Relaxed structures: ScGaAl2N4

In strained ScGaAl2N4, one Sc atom in 4 was replaced by Mg, Zr or Hf. All runs used one cell of 32 atoms, in which the atoms and the lattice normal to the strained plane relaxed.

ScGaAl2N4 (Pm), under +3% of biaxial strain in the (010) plane ({11-20} on the underlying hexagonal axes), relaxed in PBEsol:
{"group": "Pm", "cell": {"a": 5.293, "b": 3.159, "c": 5.767, "beta": 90.18}, "sites": [["Al", "1a", 0.9976, 0, 0.996], ["Al", "1b", 0.9945, 0.5, 0.505], ["Ga", "1b", 0.4987, 0.5, 0.8319], ["N", "1a", 0.0946, 0, 0.3292], ["N", "1a", 0.6337, 0, 0.9901], ["N", "1b", 0.1174, 0.5, 0.8304], ["N", "1b", 0.6337, 0.5, 0.5188], ["Sc", "1a", 0.5025, 0, 0.3319]]}

ScGaAl2N4 (Pm), under +3% of biaxial strain in the (010) plane ({11-20} on the underlying hexagonal axes), relaxed in r2SCAN:
{"group": "Pm", "cell": {"a": 5.293, "b": 3.164, "c": 5.767, "beta": 90.18}, "sites": [["Al", "1a", 0.9974, 0, 0.9958], ["Al", "1b", 0.994, 0.5, 0.5051], ["Ga", "1b", 0.4992, 0.5, 0.8317], ["N", "1a", 0.0927, 0, 0.3297], ["N", "1a", 0.6345, 0, 0.9889], ["N", "1b", 0.1172, 0.5, 0.8309], ["N", "1b", 0.6347, 0.5, 0.5194], ["Sc", "1a", 0.5031, 0, 0.3319]]}

Mg substituting for Sc in ScGaAl2N4 (Pm), under +3% of biaxial strain in the (010) plane ({11-20} on the underlying hexagonal axes), 1 in 4, spin-polarized, relaxed in PBEsol:
32
Lattice="-5.7503 -5.2929 0 -5.7828 5.2929 0 -0.0162 5.2929 -6.2536" pbc="T T T"
N -2.762 3.385 -4.77
N -6.744 0.631 -4.693
Ga -6.738 2.64 -4.702
Al -8.637 5.253 -4.691
Al -2.867 5.296 -4.718
N -6.768 5.911 -4.69
Ga -6.77 7.918 -4.705
N -8.548 3.343 -4.632
Sc -3.871 2.655 -3.195
N -5.813 -1.937 -3.141
Al -5.791 -0.009 -3.131
N -3.872 0.503 -3.121
Sc -9.637 2.655 -3.059
N -5.83 3.356 -3.113
Al -5.807 5.284 -3.123
N -3.889 5.796 -3.133
Ga -6.722 -2.653 -1.552
Al -8.621 -0.04 -1.563
N -6.752 0.618 -1.564
N -0.977 0.631 -1.56
N -2.782 3.343 -1.621
Al -2.851 0.003 -1.536
Ga -6.754 2.625 -1.548
N -8.529 3.385 -1.483
Mg -3.911 -2.739 0
N -5.809 -1.94 0
Al -5.769 -0.026 0
N -9.641 0.429 0
N -3.877 0.568 0
Sc -3.855 2.711 0
N -5.833 3.354 0
Al -5.791 5.281 0

Mg substituting for Sc in ScGaAl2N4 (Pm), under +3% of biaxial strain in the (010) plane ({11-20} on the underlying hexagonal axes), 1 in 4, spin-polarized, relaxed in r2SCAN:
32
Lattice="-5.7503 -5.2929 0 -5.7828 5.2929 0 -0.0162 5.2929 -6.26" pbc="T T T"
N -2.76 3.39 -4.805
N -6.742 0.629 -4.698
Ga -6.737 2.643 -4.705
Al -8.637 5.251 -4.695
Al -2.869 5.303 -4.728
N -6.766 5.909 -4.694
Ga -6.759 7.919 -4.715
N -8.547 3.348 -4.63
Sc -3.871 2.658 -3.204
N -5.819 -1.936 -3.145
Al -5.795 -0.012 -3.134
N -3.869 0.494 -3.122
Sc -9.638 2.658 -3.056
N -5.835 3.357 -3.115
Al -5.811 5.281 -3.126
N -3.885 5.787 -3.138
Ga -6.721 -2.65 -1.555
Al -8.621 -0.042 -1.565
N -6.75 0.616 -1.566
N -0.975 0.629 -1.562
N -2.78 3.348 -1.63
Al -2.853 0.01 -1.532
Ga -6.742 2.626 -1.545
N -8.526 3.39 -1.455
Mg -3.928 -2.751 0
N -5.814 -1.94 0
Al -5.771 -0.029 0
N -9.639 0.425 0
N -3.876 0.567 0
Sc -3.853 2.718 0
N -5.834 3.358 0
Al -5.794 5.278 0

Zr substituting for Sc in ScGaAl2N4 (Pm), under +3% of biaxial strain in the (010) plane ({11-20} on the underlying hexagonal axes), 1 in 4, spin-polarized, relaxed in PBEsol:
32
Lattice="-5.7503 -5.2929 0 -5.7828 5.2929 0 -0.0162 5.2929 -6.3191" pbc="T T T"
N -2.754 3.386 -4.81
Al -2.867 5.282 -4.758
N -6.734 0.631 -4.745
Ga -6.745 2.641 -4.704
N -8.546 3.343 -4.707
Al -8.625 5.241 -4.704
N -6.767 5.923 -4.733
Ga -6.751 7.943 -4.749
N -5.821 -1.923 -3.177
Al -5.78 -0.006 -3.162
Sc -3.865 2.663 -3.226
Al -5.796 5.287 -3.157
N -3.877 5.779 -3.174
N -3.861 0.486 -3.145
Sc -9.632 2.663 -3.093
N -5.837 3.37 -3.142
Ga -6.729 -2.652 -1.615
Al -8.609 -0.052 -1.615
Al -2.85 -0.011 -1.561
N -6.751 0.63 -1.586
N -0.968 0.631 -1.574
Ga -6.735 2.651 -1.57
N -2.779 3.343 -1.612
N -8.521 3.386 -1.51
Zr -3.966 -2.742 0
N -5.858 -1.906 0
Al -5.795 0.03 0
N -9.64 0.436 0
N -3.879 0.527 0
Sc -3.834 2.678 0
N -5.809 3.336 0
Al -5.84 5.237 0

Zr substituting for Sc in ScGaAl2N4 (Pm), under +3% of biaxial strain in the (010) plane ({11-20} on the underlying hexagonal axes), 1 in 4, spin-polarized, relaxed in r2SCAN:
32
Lattice="-5.7503 -5.2929 0 -5.7828 5.2929 0 -0.0162 5.2929 -6.3219" pbc="T T T"
N -2.744 3.397 -4.811
Al -2.865 5.279 -4.762
Ga -6.753 7.948 -4.75
N -6.728 0.633 -4.749
Ga -6.75 2.646 -4.706
N -8.543 3.345 -4.707
Al -8.622 5.233 -4.705
N -6.765 5.923 -4.735
N -5.826 -1.918 -3.177
Al -5.78 -0.007 -3.163
Sc -3.863 2.667 -3.235
Al -5.796 5.286 -3.159
N -3.873 5.771 -3.174
N -3.857 0.478 -3.148
Sc -9.629 2.667 -3.086
N -5.842 3.375 -3.145
Ga -6.734 -2.647 -1.616
Al -8.606 -0.06 -1.617
Al -2.849 -0.014 -1.56
N -6.748 0.63 -1.587
N -0.961 0.633 -1.573
Ga -6.737 2.655 -1.572
N -2.777 3.345 -1.615
N -8.511 3.397 -1.511
Zr -3.982 -2.753 0
N -5.872 -1.898 0
Al -5.797 0.03 0
N -9.636 0.416 0
N -3.878 0.521 0
Sc -3.837 2.682 0
N -5.817 3.339 0
Al -5.84 5.232 0

Hf substituting for Sc in ScGaAl2N4 (Pm), under +3% of biaxial strain in the (010) plane ({11-20} on the underlying hexagonal axes), 1 in 4, relaxed in PBEsol:
32
Lattice="-5.7503 -5.2929 0 -5.7828 5.2929 0 -0.0162 5.2929 -6.3308" pbc="T T T"
N -2.769 3.364 -4.78
Ga -6.733 7.927 -4.751
N -6.751 0.614 -4.747
Ga -6.75 2.631 -4.729
N -8.542 3.37 -4.747
Al -8.636 5.265 -4.73
Al -2.878 5.278 -4.747
N -6.764 5.911 -4.748
N -5.826 -1.94 -3.169
Al -5.787 -0.02 -3.166
N -3.873 0.492 -3.161
Sc -9.636 2.664 -3.162
Sc -3.869 2.664 -3.169
N -5.842 3.353 -3.162
Al -5.803 5.273 -3.165
N -3.889 5.785 -3.17
Ga -6.734 -2.661 -1.602
Al -8.62 -0.028 -1.601
Al -2.862 -0.015 -1.584
N -6.748 0.618 -1.582
N -0.985 0.614 -1.583
Ga -6.717 2.634 -1.58
N -8.536 3.364 -1.55
N -2.776 3.37 -1.584
Hf -3.871 -2.638 0
N -5.818 -1.94 0
Al -5.794 -0.002 0
Al -0.046 -0.027 0
N -9.642 0.536 0
N -3.877 0.481 0
Sc -3.846 2.65 0
N -5.818 3.351 0

Hf substituting for Sc in ScGaAl2N4 (Pm), under +3% of biaxial strain in the (010) plane ({11-20} on the underlying hexagonal axes), 1 in 4, relaxed in r2SCAN:
32
Lattice="-5.7503 -5.2929 0 -5.7828 5.2929 0 -0.0162 5.2929 -6.3342" pbc="T T T"
N -6.74 0.623 -4.756
N -2.763 3.378 -4.829
Al -2.871 5.274 -4.769
Ga -6.751 7.946 -4.766
Ga -6.736 2.64 -4.715
N -8.538 3.353 -4.723
Al -8.625 5.245 -4.715
N -6.762 5.92 -4.747
N -5.834 -1.919 -3.193
Al -5.785 -0.009 -3.171
Sc -3.873 2.666 -3.228
Al -5.802 5.284 -3.163
N -3.877 5.766 -3.185
N -3.861 0.473 -3.15
Sc -9.639 2.666 -3.107
N -5.85 3.374 -3.142
Ga -6.72 -2.653 -1.619
Al -8.608 -0.048 -1.619
Al -2.854 -0.019 -1.565
N -6.746 0.627 -1.587
N -0.974 0.623 -1.579
Ga -6.735 2.653 -1.569
N -2.771 3.354 -1.611
N -8.53 3.378 -1.506
Hf -3.95 -2.723 0
N -5.837 -1.913 0
Al -5.793 0.022 0
Al -0.059 -0.047 0
N -9.638 0.472 0
N -3.875 0.513 0
Sc -3.827 2.674 0
N -5.811 3.346 0
